Relaxed structures: Cd4ZnS4Te

One point defect at a time was put into Cd4ZnS4Te: S vacancy (site 3 of 4); S vacancy (site 4 of 4); Cd interstitial. The perfect cell has 30 atoms. Its lattice was held, and the atoms relaxed.

Cd4ZnS4Te (Imm2), relaxed in r2SCAN:
{"group": "Imm2", "cell": {"a": 4.184, "b": 4.185, "c": 29.521}, "sites": [["Cd", "2b", 0, 0.5, 0.1918], ["Cd", "2b", 0, 0.5, 0.5927], ["Cd", "2b", 0, 0.5, 0.816], ["Cd", "2b", 0, 0.5, 0.9941], ["S", "2a", 0, 0, 0.0434], ["S", "2a", 0, 0, 0.4448], ["S", "2a", 0, 0, 0.6421], ["S", "2a", 0, 0, 0.8658], ["Te", "2a", 0, 0, 0.2539], ["Zn", "2b", 0, 0.5, 0.4054]]}

A neutral S vacancy (site 3 of 4) in Cd4ZnS4Te (Imm2), 30-atom cell, relaxed in r2SCAN:
29
Lattice="4.1849 4.1842 0 4.1849 -8.3684 0 -2.0924 -2.0921 -14.7604" pbc="T T T"
S -0.167 -2.149 -13.651
S 3.966 -2.012 -13.635
S 4.114 -6.304 -13.494
Cd 4.089 -4.123 -12.164
Cd 4.041 -8.459 -12.119
Cd -0.037 -4.162 -12.101
S 1.972 -8.361 -10.599
S 2.039 -4.18 -10.59
S 2.007 -0.027 -10.634
Cd 6.184 -6.305 -9.16
Cd 2.044 -6.273 -9.109
Cd 2.077 -2.082 -9.111
Te -0.05 -2.045 -7.289
Te 4.153 -6.33 -7.223
Te 4.168 -2.11 -7.199
Cd 4.276 0.073 -5.453
Cd 4.359 -4.254 -5.392
Cd 0.075 -0.034 -5.325
S 2.191 -4.149 -3.923
S 6.377 -4.27 -3.791
S 2.207 0.025 -3.846
Zn 2.747 -2.085 -3.066
Zn 6.411 -2.111 -2.657
Zn 2.219 2.085 -2.363
S 4.21 -6.416 -1.454
S 4.364 -1.947 -1.491
Cd 3.944 0.602 -0.448
Cd 3.982 3.642 -0.394
Cd 4.085 -4.183 -0.128

A neutral S vacancy (site 3 of 4) in Cd4ZnS4Te (Imm2), 30-atom cell, relaxed in PBEsol:
29
Lattice="4.1459 4.1452 0 4.1459 -8.2904 0 -2.0729 -2.0726 -14.6437" pbc="T T T"
S -0.171 -2.129 -13.545
S 3.924 -1.995 -13.529
S 4.075 -6.246 -13.387
Cd 4.051 -4.085 -12.064
Cd 4.005 -8.38 -12.02
Cd -0.037 -4.125 -12.005
S 1.989 -0.027 -10.551
S 1.954 -8.284 -10.516
S 2.019 -4.14 -10.507
Cd 6.125 -6.247 -9.088
Cd 2.023 -6.213 -9.039
Cd 2.054 -2.063 -9.038
Te 4.113 -6.273 -7.17
Te -0.053 -2.02 -7.232
Te 4.128 -2.092 -7.146
Cd 4.322 -4.214 -5.351
Cd 4.23 0.069 -5.413
Cd 0.075 -0.03 -5.28
S 2.17 -4.12 -3.906
S 6.319 -4.23 -3.761
S 2.188 0.038 -3.818
Zn 2.72 -2.066 -3.044
Zn 6.354 -2.085 -2.646
Zn 2.218 2.067 -2.333
S 4.326 -1.923 -1.466
S 4.176 -6.362 -1.435
Cd 3.905 0.59 -0.437
Cd 3.94 3.608 -0.388
Cd 4.045 -4.146 -0.126

A neutral S vacancy (site 3 of 4) in Cd4ZnS4Te (Imm2), 30-atom cell, relaxed in r2SCAN+rVV10:
29
Lattice="4.1669 4.166 0 4.1669 -8.3319 0 -2.0835 -2.083 -14.6732" pbc="T T T"
S -0.159 -2.144 -13.591
S 3.944 -2.002 -13.561
S 4.116 -6.279 -13.425
Cd 4.025 -8.429 -12.06
Cd 4.074 -4.107 -12.103
Cd -0.031 -4.139 -12.034
S 1.999 -0.028 -10.579
S 1.965 -8.323 -10.543
S 2.034 -4.163 -10.529
Cd 6.15 -6.278 -9.113
Cd 2.029 -6.247 -9.054
Cd 2.068 -2.073 -9.057
Te 4.129 -6.3 -7.177
Te -0.057 -2.033 -7.247
Te 4.143 -2.102 -7.147
Cd 4.248 0.076 -5.413
Cd 4.334 -4.237 -5.345
Cd 0.071 -0.032 -5.287
S 2.169 -4.131 -3.886
S 6.346 -4.252 -3.758
S 2.19 0.032 -3.809
Zn 2.719 -2.074 -3.027
Zn 6.383 -2.098 -2.636
Zn 2.227 2.078 -2.339
S 4.344 -1.935 -1.467
S 4.199 -6.391 -1.442
Cd 3.94 0.604 -0.465
Cd 3.978 3.613 -0.42
Cd 4.072 -4.168 -0.123

A neutral S vacancy (site 4 of 4) in Cd4ZnS4Te (Imm2), 30-atom cell, relaxed in r2SCAN:
29
Lattice="4.1849 4.1842 0 4.1849 -8.3684 0 -2.0924 -2.0921 -14.7604" pbc="T T T"
S 4.206 -6.274 -13.536
S 0 -2.092 -13.464
S 4.164 -2.094 -13.536
Cd -0.034 -4.214 -11.977
Cd 4.185 -4.184 -12.021
Cd 0.034 0.03 -11.977
S 2.091 -8.358 -10.564
S 2.094 -4.194 -10.564
S 2.092 0 -10.49
Cd 2.092 -6.276 -9.042
Cd 6.322 -6.216 -8.989
Cd 2.048 -2.152 -8.989
Te 4.195 -6.445 -7.211
Te 4.175 -1.924 -7.211
Te 0 -2.092 -7.085
Cd 4.185 -4.184 -5.63
Cd 0.68 -0.045 -5.159
Cd 3.505 0.045 -5.159
S 1.949 -4.267 -4.176
S 6.421 -4.101 -4.176
Zn 6.277 -2.092 -3
Zn 6.284 -5.889 -2.778
Zn 2.085 -2.479 -2.778
S 4.231 -6.268 -1.735
S 4.139 -2.101 -1.735
S 4.185 2.092 -1.715
Cd 4.185 -4.184 -0.196
Cd 0.052 0.029 -0.201
Cd 4.133 -0.029 -0.201

A neutral S vacancy (site 4 of 4) in Cd4ZnS4Te (Imm2), 30-atom cell, relaxed in PBEsol:
29
Lattice="4.1459 4.1452 0 4.1459 -8.2904 0 -2.0729 -2.0726 -14.6437" pbc="T T T"
S 4.162 -6.217 -13.422
S 0 -2.073 -13.359
S 4.13 -2.074 -13.422
Cd -0.033 -4.171 -11.881
Cd 4.146 -4.145 -11.923
Cd 0.033 0.026 -11.881
S 2.071 -8.282 -10.466
S 2.075 -4.153 -10.466
S 2.073 0 -10.395
Cd 2.073 -6.218 -8.962
Cd 6.263 -6.159 -8.909
Cd 2.029 -2.132 -8.909
Te 4.158 -6.415 -7.139
Te 4.134 -1.875 -7.139
Te 0 -2.073 -7.002
Cd 4.146 -4.145 -5.608
Cd 0.663 -0.051 -5.081
Cd 3.483 0.051 -5.081
S 1.927 -4.221 -4.167
S 6.365 -4.069 -4.167
Zn 6.219 -2.073 -2.974
Zn 6.223 -5.888 -2.807
Zn 2.069 -2.402 -2.807
S 4.183 -6.214 -1.727
S 4.109 -2.077 -1.727
S 4.146 2.073 -1.71
Cd 4.146 -4.145 -0.207
Cd 0.042 0.023 -0.205
Cd 4.104 -0.023 -0.205

A neutral S vacancy (site 4 of 4) in Cd4ZnS4Te (Imm2), 30-atom cell, relaxed in r2SCAN+rVV10:
29
Lattice="4.1669 4.166 0 4.1669 -8.3319 0 -2.0835 -2.083 -14.6732" pbc="T T T"
S 4.184 -6.248 -13.46
S 4.15 -2.084 -13.46
S 0 -2.083 -13.39
Cd 4.167 -4.166 -11.952
Cd -0.035 -4.195 -11.906
Cd 0.035 0.029 -11.906
S 2.082 -8.325 -10.493
S 2.085 -4.173 -10.493
S 2.083 0 -10.414
Cd 2.083 -6.249 -8.979
Cd 6.303 -6.187 -8.918
Cd 2.031 -2.145 -8.918
Te 4.179 -6.442 -7.152
Te 4.155 -1.89 -7.152
Te 0 -2.083 -7
Cd 4.167 -4.166 -5.611
Cd 0.672 -0.044 -5.072
Cd 3.495 0.044 -5.072
S 1.941 -4.242 -4.164
S 6.393 -4.09 -4.164
Zn 6.25 -2.083 -2.983
Zn 6.254 -5.92 -2.815
Zn 2.08 -2.412 -2.815
S 4.209 -6.247 -1.741
S 4.125 -2.085 -1.741
S 4.167 2.083 -1.729
Cd 4.167 -4.166 -0.216
Cd 0.046 0.023 -0.213
Cd 4.121 -0.023 -0.213

A neutral Cd interstitial in Cd4ZnS4Te (Imm2), 30-atom cell, relaxed in r2SCAN:
31
Lattice="4.1849 4.1842 0 4.1849 -8.3684 0 -2.0924 -2.0921 -14.7604" pbc="T T T"
S 4.178 -6.282 -13.501
S 0 -2.092 -13.524
S 4.192 -2.086 -13.501
Cd -0.042 -4.167 -12.087
Cd 4.185 -4.184 -12.097
Cd 0.042 -0.017 -12.087
S 2.103 -8.358 -10.658
S 2.082 -4.194 -10.658
S 2.092 0 -10.611
Cd 2.092 -6.276 -9.23
Cd 6.185 -6.178 -9.175
Cd 2.185 -2.19 -9.175
Te 0 -2.092 -7.253
Cd 2.092 0 -7.291
Te 4.047 -6.143 -7.248
Te 4.323 -2.225 -7.248
Cd 4.09 -8.287 -5.358
Cd 4.28 -0.082 -5.358
Cd 4.185 -4.184 -5.286
S 2.098 -4.173 -3.865
S 6.272 -4.196 -3.865
S 2.092 0 -3.924
Zn 2.076 -2.055 -2.737
Zn 6.277 -2.092 -2.721
Zn 2.108 2.055 -2.737
S 4.189 -6.277 -1.613
S 4.18 -2.092 -1.613
S 4.185 2.092 -1.594
Cd 4.173 -8.362 -0.171
Cd 4.185 -4.184 -0.178
Cd 4.197 -0.006 -0.171

A neutral Cd interstitial in Cd4ZnS4Te (Imm2), 30-atom cell, relaxed in PBEsol:
31
Lattice="4.1459 4.1452 0 4.1459 -8.2904 0 -2.0729 -2.0726 -14.6437" pbc="T T T"
S 4.14 -6.228 -13.389
S 0 -2.073 -13.41
S 4.152 -2.063 -13.389
Cd -0.051 -4.126 -11.983
Cd 4.146 -4.145 -12.005
Cd 0.051 -0.019 -11.983
S 2.084 -8.282 -10.581
S 2.062 -4.154 -10.581
S 2.073 0 -10.503
Cd 2.073 -6.218 -9.171
Cd 6.125 -6.109 -9.096
Cd 2.167 -2.181 -9.096
Te 4.004 -6.085 -7.196
Te 4.288 -2.206 -7.196
Te 0 -2.073 -7.202
Cd 2.073 0 -7.233
Cd 4.044 -8.209 -5.325
Cd 4.248 -0.081 -5.325
Cd 4.146 -4.145 -5.245
S 2.073 0 -3.913
S 6.213 -4.157 -3.838
S 2.079 -4.133 -3.838
Zn 6.219 -2.073 -2.7
Zn 2.056 -2.032 -2.719
Zn 2.089 2.032 -2.719
S 4.152 -6.218 -1.596
S 4.14 -2.072 -1.596
S 4.146 2.073 -1.577
Cd 4.135 -8.284 -0.163
Cd 4.146 -4.145 -0.17
Cd 4.157 -0.007 -0.163

A neutral Cd interstitial in Cd4ZnS4Te (Imm2), 30-atom cell, relaxed in r2SCAN+rVV10:
31
Lattice="4.1669 4.166 0 4.1669 -8.3319 0 -2.0835 -2.083 -14.6732" pbc="T T T"
S 4.16 -6.257 -13.422
S 0 -2.083 -13.447
S 4.174 -2.075 -13.422
Cd 4.167 -4.166 -12.029
Cd -0.051 -4.147 -12.015
Cd 0.051 -0.019 -12.015
S 2.097 -8.322 -10.604
S 2.07 -4.176 -10.604
S 2.083 0 -10.533
Cd 2.083 -6.249 -9.185
Cd 6.156 -6.141 -9.114
Cd 2.178 -2.191 -9.114
Te 4.025 -6.112 -7.204
Te 4.309 -2.22 -7.204
Te 0 -2.083 -7.209
Cd 2.083 0 -7.248
Cd 4.068 -8.247 -5.328
Cd 4.265 -0.084 -5.328
Cd 4.167 -4.166 -5.244
S 2.083 0 -3.905
S 2.088 -4.153 -3.836
S 6.246 -4.179 -3.836
Zn 6.25 -2.083 -2.704
Zn 2.066 -2.043 -2.721
Zn 2.101 2.043 -2.721
S 4.173 -6.249 -1.608
S 4.161 -2.083 -1.608
S 4.167 2.083 -1.586
Cd 4.154 -8.324 -0.172
Cd 4.167 -4.166 -0.178
Cd 4.18 -0.008 -0.172
